Monoclinic Ta2S5 from first principles

This crystal was derived from Ta2O5 (C2) by replacing O by S, then relaxing it anew from a structure of space group P2/m.

The geometry is from r2SCAN (VASP, 450 eV cutoff) under symmetry constraints. Values from PBE (VASP) follow a separate relaxation.

Computing times, on virtual CPUs of a shared server
Method | k-points | One run
r2SCAN (VASP) | 8×7×4 | not given
r2SCAN (GPAW) | 8×7×4 | 2.9 min on 8 CPUs
PBE (VASP) | 8×7×4 | not given
One run is the wall time to compute the 7-atom cell from scratch, at fixed geometry with those k-points, plus any analysis of its bands, orbitals and charges, which differs between methods.

A machine-learned potential finds that this structure, once disturbed, distorts and gains at least 99 meV per atom. The relaxed crystal lies within 0.1 Å of the higher symmetry Cmmm. In a test of crystals so near a higher symmetry, about one in twenty had stopped over 1 meV per atom short of its minimum. The density of states is a broadened average over interpolated bands, and can be 20% or more from the value at the Fermi level itself. The formation energy's elemental references include the S8 molecule.

The crystal is monoclinic (P2/m). Its primitive cell in POSCAR format:
Ta2S5
1.0
4.881 0 -0.0386
0 4.7373 0
-2.3769 0 7.4755
S Ta
5 2
Direct
0.6603 0.5 0.8219
0.3397 0.5 0.1781
0.172 0 0.8451
0.828 0 0.1549
0.5 0 0.5
0.6561 0 0.814
0.3439 0 0.186

In r2SCAN another structure, of space group Pbam, lies 62 meV/atom lower.

Property | r2SCAN | PBE
Formation energy (eV/atom) | −0.760 | −0.619
Volume per atom (Å³) | 24.63 | 24.77
Density of states at E_F (states/eV per atom) | 0.49 | 0.53

It has no band gap in r2SCAN, and the states at the Fermi level are mainly S p and Ta d. The machine-learned potential PET-MAD-S 1.6 has no result, as it relaxes the crystal to another structure.